Relaxed structures: CaFeCoC2

In CaFeCoC2, every Fe atom was replaced by Cr, Ni or Os. Each began in the structure of CaFeCoC2, and the atoms and the lattice relaxed within its symmetry.

CaFeCoC2 (I-4m2), relaxed in PBEsol (our DFT code):
{"group": "I-4m2", "cell": {"a": 3.386, "c": 9.831}, "sites": [["C", "4e", 0, 0, 0.3374], ["Ca", "2a", 0, 0, 0], ["Co", "2d", 0, 0.5, 0.75], ["Fe", "2c", 0, 0.5, 0.25]]}

CaFeCoC2 (I-4m2), relaxed in LDA (VASP):
{"group": "I-4m2", "cell": {"a": 3.364, "c": 9.682}, "sites": [["C", "4e", 0, 0, 0.3388], ["Ca", "2a", 0, 0, 0], ["Co", "2d", 0, 0.5, 0.75], ["Fe", "2c", 0, 0.5, 0.25]]}

CaFeCoC2 (I-4m2), relaxed in MS-PBEl (VASP):
{"group": "I-4m2", "cell": {"a": 3.409, "c": 10.045}, "sites": [["C", "4e", 0, 0, 0.3364], ["Ca", "2a", 0, 0, 0], ["Co", "2d", 0, 0.5, 0.75], ["Fe", "2c", 0, 0.5, 0.25]]}

CaFeCoC2 (I-4m2), relaxed in HSE06 (our DFT code):
{"group": "I-4m2", "cell": {"a": 3.405, "c": 9.852}, "sites": [["C", "4e", 0, 0, 0.3315], ["Ca", "2a", 0, 0, 0], ["Co", "2d", 0, 0.5, 0.75], ["Fe", "2c", 0, 0.5, 0.25]]}

CaFeCoC2 (I-4m2), relaxed in HISS (our DFT code):
{"group": "I-4m2", "cell": {"a": 3.402, "c": 9.789}, "sites": [["C", "4e", 0, 0, 0.3288], ["Ca", "2a", 0, 0, 0], ["Co", "2d", 0, 0.5, 0.75], ["Fe", "2c", 0, 0.5, 0.25]]}

CaCrCoC2 (I-4m2), spin-polarized, relaxed in PBEsol (our DFT code):
{"group": "I-4m2", "cell": {"a": 3.492, "c": 9.818}, "sites": [["C", "4e", 0, 0, 0.3316], ["Ca", "2a", 0, 0, 0], ["Co", "2d", 0, 0.5, 0.75], ["Cr", "2c", 0, 0.5, 0.25]]}

CaCrCoC2 (I-4m2), spin-polarized, relaxed in LDA (VASP):
{"group": "I-4m2", "cell": {"a": 3.467, "c": 9.674}, "sites": [["C", "4e", 0, 0, 0.3337], ["Ca", "2a", 0, 0, 0], ["Co", "2d", 0, 0.5, 0.75], ["Cr", "2c", 0, 0.5, 0.25]]}

CaCrCoC2 (I-4m2), spin-polarized, relaxed in MS-PBEl (VASP):
{"group": "I-4m2", "cell": {"a": 3.518, "c": 10.068}, "sites": [["C", "4e", 0, 0, 0.3337], ["Ca", "2a", 0, 0, 0], ["Co", "2d", 0, 0.5, 0.75], ["Cr", "2c", 0, 0.5, 0.25]]}

CaNiCoC2 (I-4m2), relaxed in PBEsol (our DFT code):
{"group": "I-4m2", "cell": {"a": 3.316, "c": 10.247}, "sites": [["C", "4e", 0, 0, 0.3476], ["Ca", "2a", 0, 0, 0], ["Co", "2d", 0, 0.5, 0.75], ["Ni", "2c", 0, 0.5, 0.25]]}

CaNiCoC2 (I-4m2), relaxed in LDA (VASP):
{"group": "I-4m2", "cell": {"a": 3.289, "c": 10.12}, "sites": [["C", "4e", 0, 0, 0.3485], ["Ca", "2a", 0, 0, 0], ["Co", "2d", 0, 0.5, 0.75], ["Ni", "2c", 0, 0.5, 0.25]]}

CaNiCoC2 (I-4m2), relaxed in MS-PBEl (VASP):
{"group": "I-4m2", "cell": {"a": 3.326, "c": 10.504}, "sites": [["C", "4e", 0, 0, 0.3478], ["Ca", "2a", 0, 0, 0], ["Co", "2d", 0, 0.5, 0.75], ["Ni", "2c", 0, 0.5, 0.25]]}

CaNiCoC2 (I-4m2), relaxed in HSE06 (our DFT code):
{"group": "I-4m2", "cell": {"a": 3.3, "c": 10.423}, "sites": [["C", "4e", 0, 0, 0.3464], ["Ca", "2a", 0, 0, 0], ["Co", "2d", 0, 0.5, 0.75], ["Ni", "2c", 0, 0.5, 0.25]]}

CaNiCoC2 (I-4m2), relaxed in HISS (our DFT code):
{"group": "I-4m2", "cell": {"a": 3.276, "c": 10.442}, "sites": [["C", "4e", 0, 0, 0.3462], ["Ca", "2a", 0, 0, 0], ["Co", "2d", 0, 0.5, 0.75], ["Ni", "2c", 0, 0.5, 0.25]]}

CaOsCoC2 (I-4m2), relaxed in PBEsol (our DFT code):
{"group": "I-4m2", "cell": {"a": 3.55, "c": 10.148}, "sites": [["C", "4e", 0, 0, 0.341], ["Ca", "2a", 0, 0, 0], ["Co", "2d", 0, 0.5, 0.75], ["Os", "2c", 0, 0.5, 0.25]]}

CaOsCoC2 (I-4m2), relaxed in LDA (VASP):
{"group": "I-4m2", "cell": {"a": 3.536, "c": 10.013}, "sites": [["C", "4e", 0, 0, 0.3428], ["Ca", "2a", 0, 0, 0], ["Co", "2d", 0, 0.5, 0.75], ["Os", "2c", 0, 0.5, 0.25]]}

CaOsCoC2 (I-4m2), relaxed in MS-PBEl (VASP):
{"group": "I-4m2", "cell": {"a": 3.562, "c": 10.4}, "sites": [["C", "4e", 0, 0, 0.3414], ["Ca", "2a", 0, 0, 0], ["Co", "2d", 0, 0.5, 0.75], ["Os", "2c", 0, 0.5, 0.25]]}

CaOsCoC2 (I-4m2), relaxed in HSE06 (our DFT code):
{"group": "I-4m2", "cell": {"a": 3.569, "c": 10.225}, "sites": [["C", "4e", 0, 0, 0.3361], ["Ca", "2a", 0, 0, 0], ["Co", "2d", 0, 0.5, 0.75], ["Os", "2c", 0, 0.5, 0.25]]}

CaOsCoC2 (I-4m2), relaxed in HISS (our DFT code):
{"group": "I-4m2", "cell": {"a": 3.561, "c": 10.203}, "sites": [["C", "4e", 0, 0, 0.3344], ["Ca", "2a", 0, 0, 0], ["Co", "2d", 0, 0.5, 0.75], ["Os", "2c", 0, 0.5, 0.25]]}
